Relaxed structures: Ti7NbC4

The amount of Cl in Ti7NbC4 was varied, by putting it in place of one C atom (next to 1 Nb and 5 Ti) in cells of 24 and 12 atoms. In each cell the atoms and the lattice relaxed.

Cl substituting for C (next to 1 Nb and 5 Ti) in Ti7NbC4 (R3m), 12.5% Cl, relaxed in PBE (VASP):
24
Lattice="-3.0757 5.3272 0 3.1146 5.3497 0.0015 -3.0912 1.7668 -10.0561" pbc="T T T"
Cl -4.639 7.976 -9.383
C -1.511 8 -9.419
C -3.054 10.673 -9.419
Ti -0.145 7.019 -8.16
Ti -1.578 9.743 -8.18
Ti -1.435 4.562 -8.075
Ti -2.918 7.131 -8.075
C -3.05 8.893 -6.898
Ti -1.449 2.715 -5.615
Nb -3.084 5.323 -5.598
Ti 0.025 5.251 -5.609
Ti -1.592 8.051 -5.609
C -1.523 4.439 -4.384
C -3.069 7.116 -4.384
C -1.522 9.776 -4.382
Ti 0.018 3.562 -3.242
Ti -1.6 6.179 -3.177
Ti 1.631 6.194 -3.184
Ti 0.029 8.97 -3.184
C -3.084 5.322 -1.92
Ti -0.127 1.741 -0.715
Ti -1.631 4.347 -0.715
Nb 0.166 7.199 -0.706
Ti 1.629 4.492 -0.615

Cl substituting for C (next to 1 Nb and 5 Ti) in Ti7NbC4 (R3m), 25% Cl, relaxed in PBE (VASP):
12
Lattice="3.301 1.9058 5.3218 -2.8551 2.0592 4.9832 0.3558 -3.5022 4.9832" pbc="T T T"
Ti -0.246 -0.142 1.933
Ti 0.29 -1.773 4.238
Ti -1.39 1.138 4.238
Ti 1.812 1.046 4.754
Ti -1.202 -0.694 6.715
Ti 1.998 -0.785 7.235
Ti 0.32 2.123 7.235
Nb 0.829 0.479 9.479
Cl -0.973 -0.562 10.745
C 2.135 -0.624 10.891
C 0.527 2.161 10.891
C 0.709 0.409 13.374
